Computed properties of Sn3S2Se4 (Cm)

The starting structure is that of SnSe2 (P-3m1), with 1/3 of the Se replaced by S in one ordered arrangement.

Structure relaxed by PBE+D3(BJ) in the program VASP. Also run on that structure: the hybrid HSE06@PBE (GPAW) and LDA (GPAW). Relaxed separately: the machine-learned potential SevenNet-0+D3(BJ).

Computing times, on virtual CPUs of a shared server
Method | k-points | One run
PBE+D3(BJ) (VASP) | 7×5×7 | not given
LDA (GPAW) | 7×5×7 | 3.6 min on 6 CPUs
HSE06@PBE (GPAW) | 4×3×4 | 12 min on 4 CPUs
SevenNet-0+D3(BJ) | n/a | under 1 s on 1 CPU
One run is the wall time to compute the 9-atom cell from scratch, at fixed geometry with those k-points, plus any analysis of its bands, orbitals and charges, which differs between methods.

The formation energy's elemental references include the S8 molecule. In PBE+D3(BJ), the conduction edge lies off the points of symmetry and was only roughly located, which at times puts the electron mass 10% or more off. In PBE+D3(BJ), the valence edge lies off the points of symmetry and was only roughly located, which at times puts the hole mass 10% or more off.

The crystal is monoclinic (Cm). Its primitive cell in POSCAR format:
Sn3S2Se4
1.0
0 3.7854 0
0.0012 0 5.9504
9.8212 -1.8927 0.0015
S Se Sn
2 4 3
Direct
0.8879 0.7516 0.7758
0.2239 0.7481 0.4479
0.4436 0.2661 0.8873
0.5551 0.7243 0.1102
0.7777 0.2653 0.5553
0.1118 0.2614 0.2236
0.9989 0.9969 0.9978
0.3329 0.9944 0.6658
0.6681 0.992 0.3363

Property | Method and value
Band gap (eV) | PBE+D3(BJ) gives 0.57, HSE06@PBE gives 1.18, LDA gives 0.43
Formation energy (eV/atom) | PBE+D3(BJ) gives −0.413, SevenNet-0+D3(BJ) gives −0.451
Volume per atom (Å³) | PBE+D3(BJ) gives 24.58, SevenNet-0+D3(BJ) gives 23.91
Bulk modulus (GPa) | SevenNet-0+D3(BJ) gives 37
Harmonic-mean electron mass (m_e) | PBE+D3(BJ) gives 0.293
Harmonic-mean hole mass (m_e) | PBE+D3(BJ) gives 1.09

In PBE+D3(BJ) the gap is indirect; the valence edge is mainly Se p; the conduction edge is mainly Sn s and Se p.

At 0 K, SevenNet-0+D3(BJ) finds no imaginary vibration in a supercell of 72 atoms.